Relaxed structures: LaPt4Ge12

One point defect at a time was put into LaPt4Ge12: Ge interstitial; H interstitial. The perfect cell has 34 atoms. Its lattice was held, and the atoms relaxed.

LaPt4Ge12 (Im-3), relaxed in r2SCAN:
{"group": "Im-3", "cell": {"a": 8.659}, "sites": [["Ge", "24g", 0, 0.3553, 0.1504], ["La", "2a", 0, 0, 0], ["Pt", "8c", 0.25, 0.25, 0.25]]}

LaPt4Ge12 (Im-3), relaxed in PBEsol:
{"group": "Im-3", "cell": {"a": 8.618}, "sites": [["Ge", "24g", 0, 0.3545, 0.1508], ["La", "2a", 0, 0, 0], ["Pt", "8c", 0.25, 0.25, 0.25]]}

A neutral Ge interstitial in LaPt4Ge12 (Im-3), 34-atom cell, relaxed in r2SCAN:
35
Lattice="0 0 8.6585 -8.6585 0 0 0 -8.6585 0" pbc="T T T"
La -0.098 -0.027 0.024
Ge -5.489 -6.891 0.1
Ge -5.489 -1.822 0.1
Ge -3.051 -4.357 1.244
Ge -0.069 -5.6 1.316
Ge -5.646 -4.357 1.293
Ge -0.069 -3.113 1.316
Pt -6.581 -6.52 2.206
Pt -2.22 -6.52 2.173
Pt -6.581 -2.194 2.206
Pt -2.22 -2.193 2.173
Ge -4.388 -7.454 2.949
Ge -4.388 -1.259 2.949
Ge -7.449 -0.027 3.004
Ge -1.38 -0.027 3.073
La -4.343 -4.357 4.24
Ge -1.312 -5.652 4.33
Ge -7.5 -5.638 4.316
Ge -7.5 -3.075 4.316
Ge -1.312 -3.061 4.33
Ge -7.621 -0.027 5.446
Ge -4.248 -7.293 5.454
Ge -4.248 -1.42 5.454
Ge -1.447 -0.027 5.568
Pt -6.572 -6.492 6.447
Pt -6.572 -2.221 6.447
Pt -2.189 -6.509 6.507
Pt -2.189 -2.204 6.507
Ge -5.597 -0.027 7.052
Ge -0.046 -5.598 7.373
Ge -5.614 -4.357 7.359
Ge -3.041 -4.357 7.406
Ge -0.046 -3.115 7.373
Ge -3.061 -7.369 8.657
Ge -3.061 -1.344 8.657

A neutral Ge interstitial in LaPt4Ge12 (Im-3), 34-atom cell, relaxed in PBEsol:
35
Lattice="0 0 8.6179 -8.6179 0 0 0 -8.6179 0" pbc="T T T"
La -0.063 -0.027 -0.001
Ge -5.458 -6.785 0.102
Ge -5.458 -1.887 0.102
Ge -3.04 -4.336 1.241
Ge -0.075 -5.581 1.31
Ge -5.631 -4.336 1.325
Ge -0.075 -3.091 1.31
Pt -6.565 -6.49 2.205
Pt -2.216 -6.487 2.161
Pt -6.565 -2.182 2.205
Pt -2.216 -2.185 2.161
Ge -4.376 -7.414 2.908
Ge -4.376 -1.259 2.908
Ge -7.427 -0.027 2.991
Ge -1.386 -0.027 3.048
La -4.309 -4.336 4.231
Ge -7.461 -5.614 4.31
Ge -1.313 -5.629 4.306
Ge -7.461 -3.058 4.31
Ge -1.313 -3.043 4.306
Ge -4.241 -7.252 5.409
Ge -4.241 -1.421 5.409
Ge -7.575 -0.027 5.44
Ge -1.456 -0.027 5.544
Pt -6.54 -6.488 6.421
Pt -6.54 -2.185 6.421
Pt -2.185 -6.475 6.469
Pt -2.185 -2.197 6.469
Ge -5.488 -0.027 7.092
Ge -0.045 -5.581 7.332
Ge -5.597 -4.336 7.303
Ge -0.045 -3.092 7.332
Ge -3.028 -4.336 7.365
Ge -3.032 -7.339 8.608
Ge -3.032 -1.333 8.608

A neutral H interstitial in LaPt4Ge12 (Im-3), 34-atom cell, relaxed in r2SCAN:
{"group": "Pmm2", "cell": {"a": 8.659, "b": 8.659, "c": 8.659}, "sites": [["Ge", "2e", 0.3157, 0, 0.637], ["Ge", "2e", 0.3534, 0, 0.3516], ["Ge", "2f", 0.1498, 0.5, 0.8568], ["Ge", "2f", 0.1512, 0.5, 0.1455], ["Ge", "2g", 0, 0.1444, 0.3466], ["Ge", "2g", 0, 0.1459, 0.6464], ["Ge", "2h", 0.5, 0.3551, 0.1483], ["Ge", "2h", 0.5, 0.3557, 0.8476], ["Ge", "4i", 0.1444, 0.1505, 0.9994], ["Ge", "4i", 0.3557, 0.3498, 0.4986], ["H", "1c", 0.5, 0, 0.7061], ["La", "1b", 0, 0.5, 0.5006], ["La", "1c", 0.5, 0, 0.9937], ["Pt", "4i", 0.2485, 0.2521, 0.7495], ["Pt", "4i", 0.2503, 0.2493, 0.2489]]}

A neutral H interstitial in LaPt4Ge12 (Im-3), 34-atom cell, relaxed in PBEsol:
{"group": "Pmm2", "cell": {"a": 8.618, "b": 8.618, "c": 8.618}, "sites": [["Ge", "2e", 0.1499, 0, 0.8561], ["Ge", "2e", 0.1513, 0, 0.1466], ["Ge", "2f", 0.3153, 0.5, 0.6361], ["Ge", "2f", 0.3529, 0.5, 0.3496], ["Ge", "2g", 0, 0.3531, 0.6475], ["Ge", "2g", 0, 0.3549, 0.3466], ["Ge", "2h", 0.5, 0.145, 0.8474], ["Ge", "2h", 0.5, 0.1458, 0.1486], ["Ge", "4i", 0.1453, 0.3492, 0.9991], ["Ge", "4i", 0.3548, 0.1505, 0.4984], ["H", "1d", 0.5, 0.5, 0.7119], ["La", "1a", 0, 0, 0.5007], ["La", "1d", 0.5, 0.5, 0.9931], ["Pt", "4i", 0.2489, 0.2476, 0.7494], ["Pt", "4i", 0.2502, 0.2506, 0.2489]]}
